Magnetic moments of BiMnCrO6 (P42nm)

The starting structure is that of SbCrVO6 (P42nm), with V replaced by Mn, and Sb replaced by Bi.

VASP relaxed the atoms and the lattice in PBE+U, with PBE PAW potentials (O, Cr_pv, Mn_pv, Bi), a 520 eV cutoff, Gaussian smearing of 0.05 eV, U = 3.7 eV on Cr d, U = 3.9 eV on Mn d and 5×5×3 k-points along the computed cell's own vectors. r2SCAN was run once at that geometry, with no U, from the same starting spins. Its potential for Cr has the 3p shell in the core. The spins are collinear and spin–orbit coupling is left out, so no moment has an orbital part. An atom's moment is the part within a sphere round it, so the atoms' moments needn't add up to the cell's. In a test, such moments on V to Ni lay typically 0.2 to 0.4 μB from measured ordered moments. In a test, a search of spin orders like the one below ended with antiparallel spins for three in four known antiferromagnets, and with parallel ones for seven in eight ferromagnets.

Computing times, on virtual CPUs of a shared Intel Xeon server
Method | k-points | Work | Runs | Total CPU time
PBE+U (VASP) | 5×5×3 | 1 cell of 18 atoms, relaxed | 6 | 70 min
r2SCAN (VASP) | 5×5×3 | 1 cell of 18 atoms, fixed geometry | 1 | 25 min
A total includes any relaxation, mostly from another method's geometry, and further runs for band edges, spin states, other properties or references, whose cells and meshes can differ.

The PBE+U formation energy is against the pure elements, each relaxed by the same method but with no U on Cr or Mn. It includes the fitted corrections of Wang et al. (2021) that the Materials Project uses: −0.687 eV for each O, −1.999 eV for each Cr and −1.668 eV for each Mn. In a test on known compounds, such values lay typically 0.05 eV per atom from measured enthalpies, and over 0.18 in one case of ten. It doesn't show whether the crystal is stable against other compounds.

The crystal is tetragonal (P42nm). Its 18-atom cell in fractional coordinates:
a, b, c = 4.697, 4.697, 9.382 Å; α, β, γ = 90°, 90°, 90°
O 0.3044 0.6956 0.8466
O 0.6956 0.3044 0.8466
O 0.8044 0.8044 0.3466
O 0.1956 0.1956 0.3466
O 0.294 0.706 0.4916
O 0.706 0.294 0.4916
O 0.794 0.794 0.9916
O 0.206 0.206 0.9916
O 0.3218 0.6782 0.1617
O 0.6782 0.3218 0.1617
O 0.8218 0.8218 0.6617
O 0.1782 0.1782 0.6617
Cr 0.5 0.5 0.3332
Cr 0 0 0.8332
Mn 0 0 0.5007
Mn 0.5 0.5 0.0007
Bi 0 0 0.1662
Bi 0.5 0.5 0.6662

Spin moments in μB, in the same order of atoms:
PBE+U: −0.01 −0.01 0.01 0.01 0.01 0.01 −0.01 −0.01 −0.04 −0.04 0.04 0.04 2.88 −2.88 −3.06 3.06 0.00 0.00
r2SCAN: 0.01 0.01 −0.01 −0.01 −0.02 −0.02 0.02 0.02 −0.01 −0.01 0.01 0.01 2.76 −2.76 −2.84 2.84 0.00 0.00

Property | Method and value
Net spin moment of the 18-atom cell | PBE+U gives 0.00 μB, r2SCAN gives 0.00 μB
Formation energy | PBE+U gives −1.730 eV/atom
Volume | PBE+U gives 11.50 Å³ per atom

In PBE+U the state given has antiparallel spins that cancel, and a gap at the computed k-points. Its spins started with sizes of 4 μB on Cr and 5 μB on Mn. The crystal was first relaxed from a start with parallel spins, and two other patterns of signs were then tried at that geometry. The lower lay 12 meV per atom of Cr or Mn below the first state, so it was relaxed in its turn and is the one given. The first had parallel spins, with a net moment of 12.00 μB for this cell. An order that wasn't tried may lie lower. The relaxation kept the symmetry of the atoms and their starting spins. Any distortions of under 0.02 Å were then averaged out.